Relaxed structures: Sb4Se3Te3

In Sb4Se3Te3, a fraction x of the Te atoms was replaced by S. Every composition used one cell of 10 atoms with 3 of these sites, and the atoms and the lattice relaxed.

Sb4Se3Te3 (P2/m), relaxed in r2SCAN+rVV10 (VASP):
{"group": "P2/m", "cell": {"a": 7.2, "b": 4.164, "c": 10.299, "beta": 102.69}, "sites": [["Sb", "2m", 0.3832, 0, 0.1941], ["Sb", "2n", 0.095, 0.5, 0.8107], ["Se", "1a", 0, 0, 0], ["Se", "2n", 0.2762, 0.5, 0.3466], ["Te", "1e", 0.5, 0.5, 0], ["Te", "2m", 0.2194, 0, 0.6404]]}

Sb4Se3Te3 (P2/m), relaxed in LDA (CP2K):
{"group": "P2/m", "cell": {"a": 7.176, "b": 4.147, "c": 9.85, "beta": 103.39}, "sites": [["Sb", "2m", 0.3838, 0, 0.2001], ["Sb", "2n", 0.0922, 0.5, 0.8048], ["Se", "1a", 0, 0, 0], ["Se", "2n", 0.2821, 0.5, 0.3612], ["Te", "1e", 0.5, 0.5, 0], ["Te", "2m", 0.2154, 0, 0.6272]]}

Sb4Se3Te2S (Pm), relaxed in PBE+D3(BJ) (VASP):
{"group": "Pm", "cell": {"a": 7.06, "b": 4.083, "c": 9.847, "beta": 103.85}, "sites": [["S", "1a", 0.7796, 0, 0.3438], ["Sb", "1a", 0.4076, 0, 0.2131], ["Sb", "1a", 0.609, 0, 0.7935], ["Sb", "1b", 0.0845, 0.5, 0.8061], ["Sb", "1b", 0.9041, 0.5, 0.2029], ["Se", "1a", 0.0032, 0, 0.0142], ["Se", "1b", 0.2984, 0.5, 0.3744], ["Se", "1b", 0.7133, 0.5, 0.6288], ["Te", "1a", 0.1985, 0, 0.6227], ["Te", "1b", 0.5017, 0.5, 0.0004]]}

Sb4Se3Te2S (Pm), relaxed in r2SCAN+rVV10 (VASP):
{"group": "Pm", "cell": {"a": 7.126, "b": 4.097, "c": 10.142, "beta": 103.63}, "sites": [["S", "1a", 0.7732, 0, 0.3319], ["Sb", "1a", 0.4121, 0, 0.2185], ["Sb", "1a", 0.6151, 0, 0.8077], ["Sb", "1b", 0.0821, 0.5, 0.8006], ["Sb", "1b", 0.8944, 0.5, 0.1888], ["Se", "1a", 0.9967, 0, 0.01], ["Se", "1b", 0.302, 0.5, 0.3662], ["Se", "1b", 0.7191, 0.5, 0.6433], ["Te", "1a", 0.2053, 0, 0.6312], ["Te", "1b", 0.5, 0.5, 0.0018]]}

Sb4Se3Te2S (Pm), relaxed in LDA (CP2K):
{"group": "Pm", "cell": {"a": 7.052, "b": 4.077, "c": 9.697, "beta": 104.12}, "sites": [["S", "1a", 0.7812, 0, 0.3493], ["Sb", "1a", 0.4082, 0, 0.214], ["Sb", "1a", 0.6089, 0, 0.7913], ["Sb", "1b", 0.0827, 0.5, 0.8038], ["Sb", "1b", 0.9048, 0.5, 0.2045], ["Se", "1a", 0.0037, 0, 0.0152], ["Se", "1b", 0.3, 0.5, 0.3768], ["Se", "1b", 0.7115, 0.5, 0.625], ["Te", "1a", 0.1972, 0, 0.6197], ["Te", "1b", 0.5018, 0.5, 0.0004]]}

Sb4Se3TeS2 (Pm), relaxed in LDA (CP2K):
{"group": "Pm", "cell": {"a": 6.939, "b": 4.005, "c": 9.584, "beta": 104.25}, "sites": [["S", "1a", 0.7778, 0, 0.3491], ["S", "1b", 0.5072, 0.5, 0.0047], ["Sb", "1a", 0.4098, 0, 0.1928], ["Sb", "1a", 0.6046, 0, 0.8167], ["Sb", "1b", 0.0978, 0.5, 0.8082], ["Sb", "1b", 0.8917, 0.5, 0.1971], ["Se", "1a", 0.9996, 0, 0.0094], ["Se", "1b", 0.2972, 0.5, 0.358], ["Se", "1b", 0.7144, 0.5, 0.6481], ["Te", "1a", 0.2, 0, 0.6158]]}

Sb4Se3S3 (P2/m), relaxed in PBE+D3(BJ) (VASP):
{"group": "P2/m", "cell": {"a": 6.844, "b": 3.951, "c": 9.488, "beta": 103.64}, "sites": [["S", "1e", 0.5, 0.5, 0], ["S", "2m", 0.2179, 0, 0.6452], ["Sb", "2m", 0.4047, 0, 0.1961], ["Sb", "2n", 0.1079, 0.5, 0.8001], ["Se", "1a", 0, 0, 0], ["Se", "2n", 0.2879, 0.5, 0.3671]]}

Sb4Se3S3 (P2/m), relaxed in r2SCAN+rVV10 (VASP):
{"group": "P2/m", "cell": {"a": 6.86, "b": 3.959, "c": 9.755, "beta": 103.26}, "sites": [["S", "1e", 0.5, 0.5, 0], ["S", "2m", 0.2218, 0, 0.6556], ["Sb", "2m", 0.4031, 0, 0.1924], ["Sb", "2n", 0.109, 0.5, 0.8046], ["Se", "1a", 0, 0, 0], ["Se", "2n", 0.2844, 0.5, 0.3569]]}

Sb4Se3S3 (P2/m), relaxed in LDA (CP2K):
{"group": "P2/m", "cell": {"a": 6.819, "b": 3.937, "c": 9.289, "beta": 103.86}, "sites": [["S", "1e", 0.5, 0.5, 0], ["S", "2m", 0.2158, 0, 0.6382], ["Sb", "2m", 0.4048, 0, 0.1989], ["Sb", "2n", 0.1071, 0.5, 0.7976], ["Se", "1a", 0, 0, 0], ["Se", "2n", 0.2893, 0.5, 0.3728]]}
